Relaxed structures: YRu3B2

The amount of Lu in YRu3B2 was varied, by putting it in place of one Y atom in cells of 36 and 24 atoms. In each cell the atoms and the lattice relaxed.

Lu substituting for Y in YRu3B2 (P6/mmm), 16.7% Lu, relaxed in r2SCAN (VASP):
{"group": "R-3m", "cell": {"a": 9.483, "c": 18.114}, "sites": [["B", "18f", 0, 0.3342, 0], ["B", "18g", 0, 0.3333, 0.5], ["Lu", "3a", 0, 0, 0], ["Ru", "18h", 0.0003, 0.5001, 0.9165], ["Ru", "18h", 0.0021, 0.5011, 0.5837], ["Ru", "18h", 0.0024, 0.5012, 0.7498], ["Y", "3b", 0, 0, 0.5], ["Y", "6c", 0, 0, 0.1666], ["Y", "6c", 0, 0, 0.3333]]}

Lu substituting for Y in YRu3B2 (P6/mmm), 16.7% Lu, relaxed in PBEsol (VASP):
{"group": "R-3m", "cell": {"a": 9.43, "c": 17.985}, "sites": [["B", "18f", 0, 0.3342, 0], ["B", "18g", 0, 0.3334, 0.5], ["Lu", "3a", 0, 0, 0], ["Ru", "18h", 0.0002, 0.5001, 0.9165], ["Ru", "18h", 0.002, 0.501, 0.5837], ["Ru", "18h", 0.0022, 0.5011, 0.7498], ["Y", "3b", 0, 0, 0.5], ["Y", "6c", 0, 0, 0.1666], ["Y", "6c", 0, 0, 0.3333]]}

Lu substituting for Y in YRu3B2 (P6/mmm), 25% Lu, relaxed in r2SCAN (VASP):
{"group": "P6/mmm", "cell": {"a": 5.476, "c": 12.054}, "sites": [["B", "2c", "1/3", "2/3", 0], ["B", "2d", "1/3", "2/3", 0.5], ["B", "4h", "1/3", "2/3", 0.2494], ["Lu", "1a", 0, 0, 0], ["Ru", "6i", 0, 0.5, 0.1241], ["Ru", "6i", 0, 0.5, 0.3747], ["Y", "1b", 0, 0, 0.5], ["Y", "2e", 0, 0, 0.2494]]}

Lu substituting for Y in YRu3B2 (P6/mmm), 25% Lu, relaxed in PBEsol (VASP):
{"group": "P6/mmm", "cell": {"a": 5.445, "c": 11.975}, "sites": [["B", "2c", "1/3", "2/3", 0], ["B", "2d", "1/3", "2/3", 0.5], ["B", "4h", "1/3", "2/3", 0.2495], ["Lu", "1a", 0, 0, 0], ["Ru", "6i", 0, 0.5, 0.1242], ["Ru", "6i", 0, 0.5, 0.3748], ["Y", "1b", 0, 0, 0.5], ["Y", "2e", 0, 0, 0.2495]]}
